Relaxed structures: ZnSe

In ZnSe, one Se atom in 16 was replaced by C or Sn. All runs used one cell of 32 atoms, in which the atoms and the lattice relaxed.

C substituting for Se in ZnSe (F-43m), 1 in 16, spin-polarized, relaxed in r2SCAN:
{"group": "I-43m", "cell": {"a": 11.192}, "sites": [["C", "2a", 0, 0, 0], ["Se", "6b", 0, 0, 0.5], ["Se", "24g", 0.0026, 0.2455, 0.7545], ["Zn", "8c", 0.1028, 0.1028, 0.8972], ["Zn", "24g", 0.1265, 0.3732, 0.6268]]}

C substituting for Se in ZnSe (F-43m), 1 in 16, spin-polarized, relaxed in PBEsol:
{"group": "I-43m", "cell": {"a": 11.124}, "sites": [["C", "2a", 0, 0, 0], ["Se", "6b", 0, 0, 0.5], ["Se", "24g", 0.0032, 0.2453, 0.7547], ["Zn", "8c", 0.1022, 0.1022, 0.8978], ["Zn", "24g", 0.1267, 0.3733, 0.6267]]}

C substituting for Se in ZnSe (F-43m), 1 in 16, spin-polarized, relaxed in r2SCAN+D3(BJ):
{"group": "I-43m", "cell": {"a": 11.13}, "sites": [["C", "2a", 0, 0, 0], ["Se", "6b", 0, 0, 0.5], ["Se", "24g", 0.0029, 0.2454, 0.7546], ["Zn", "8c", 0.1028, 0.1028, 0.8972], ["Zn", "24g", 0.1265, 0.3732, 0.6268]]}

Sn substituting for Se in ZnSe (F-43m), 1 in 16, spin-polarized, relaxed in r2SCAN:
{"group": "I-43m", "cell": {"a": 11.402}, "sites": [["Se", "6b", 0, 0, 0.5], ["Se", "24g", 0.0004, 0.2524, 0.2524], ["Sn", "2a", 0, 0, 0], ["Zn", "8c", 0.1322, 0.1322, 0.8678], ["Zn", "24g", 0.1237, 0.1237, 0.3748]]}

Sn substituting for Se in ZnSe (F-43m), 1 in 16, spin-polarized, relaxed in PBEsol:
{"group": "I-43m", "cell": {"a": 11.336}, "sites": [["Se", "6b", 0, 0, 0.5], ["Se", "24g", 0.0004, 0.2524, 0.2524], ["Sn", "2a", 0, 0, 0], ["Zn", "8c", 0.1321, 0.1321, 0.8679], ["Zn", "24g", 0.1237, 0.1237, 0.3747]]}

Sn substituting for Se in ZnSe (F-43m), 1 in 16, spin-polarized, relaxed in r2SCAN+D3(BJ):
{"group": "I-43m", "cell": {"a": 11.338}, "sites": [["Se", "6b", 0, 0, 0.5], ["Se", "24g", 0.0004, 0.2525, 0.2525], ["Sn", "2a", 0, 0, 0], ["Zn", "8c", 0.1322, 0.1322, 0.8678], ["Zn", "24g", 0.1237, 0.1237, 0.3747]]}
